Relaxed structures: Ta4Mo2C3

In Ta4Mo2C3, every Ta atom was replaced by Zr or Nb. Each began in the structure of Ta4Mo2C3, and the atoms and the lattice relaxed within its symmetry.

Zr4Mo2C3 (P3m1), relaxed in PBEsol (VASP):
{"group": "P3m1", "cell": {"a": 3.188, "c": 15.354}, "sites": [["C", "1a", 0, 0, 0.016], ["C", "1a", 0, 0, 0.3371], ["C", "1a", 0, 0, 0.6584], ["Mo", "1b", "1/3", "2/3", 0.0861], ["Mo", "1b", "1/3", "2/3", 0.4079], ["Zr", "1b", "1/3", "2/3", 0.743], ["Zr", "1c", "2/3", "1/3", 0.2502], ["Zr", "1c", "2/3", "1/3", 0.5721], ["Zr", "1c", "2/3", "1/3", 0.9293]]}

Nb4Mo2C3 (P3m1), relaxed in PBEsol (VASP):
{"group": "P3m1", "cell": {"a": 3.091, "c": 14.436}, "sites": [["C", "1a", 0, 0, 0.0063], ["C", "1a", 0, 0, 0.3348], ["C", "1a", 0, 0, 0.6637], ["Mo", "1b", "1/3", "2/3", 0.0848], ["Mo", "1b", "1/3", "2/3", 0.4127], ["Nb", "1b", "1/3", "2/3", 0.749], ["Nb", "1c", "2/3", "1/3", 0.2493], ["Nb", "1c", "2/3", "1/3", 0.5781], ["Nb", "1c", "2/3", "1/3", 0.9213]]}

Zr4Mo2C3 (P3m1), held on the lattice of Ta4Mo2C3, relaxed in r2SCAN (our DFT code):
{"group": "P3m1", "cell": {"a": 3.097, "c": 14.458}, "sites": [["C", "1a", 0, 0, 0.0128], ["C", "1a", 0, 0, 0.337], ["C", "1a", 0, 0, 0.661], ["Mo", "1b", "1/3", "2/3", 0.0871], ["Mo", "1b", "1/3", "2/3", 0.4122], ["Zr", "1b", "1/3", "2/3", 0.7508], ["Zr", "1c", "2/3", "1/3", 0.2463], ["Zr", "1c", "2/3", "1/3", 0.5717], ["Zr", "1c", "2/3", "1/3", 0.921]]}

Zr4Mo2C3 (P3m1), held on the lattice of Ta4Mo2C3, relaxed in PBEsol (VASP):
{"group": "P3m1", "cell": {"a": 3.083, "c": 14.394}, "sites": [["C", "1a", 0, 0, 0.0125], ["C", "1a", 0, 0, 0.3371], ["C", "1a", 0, 0, 0.6611], ["Mo", "1b", "1/3", "2/3", 0.0869], ["Mo", "1b", "1/3", "2/3", 0.4122], ["Zr", "1b", "1/3", "2/3", 0.7509], ["Zr", "1c", "2/3", "1/3", 0.2464], ["Zr", "1c", "2/3", "1/3", 0.5715], ["Zr", "1c", "2/3", "1/3", 0.9214]]}
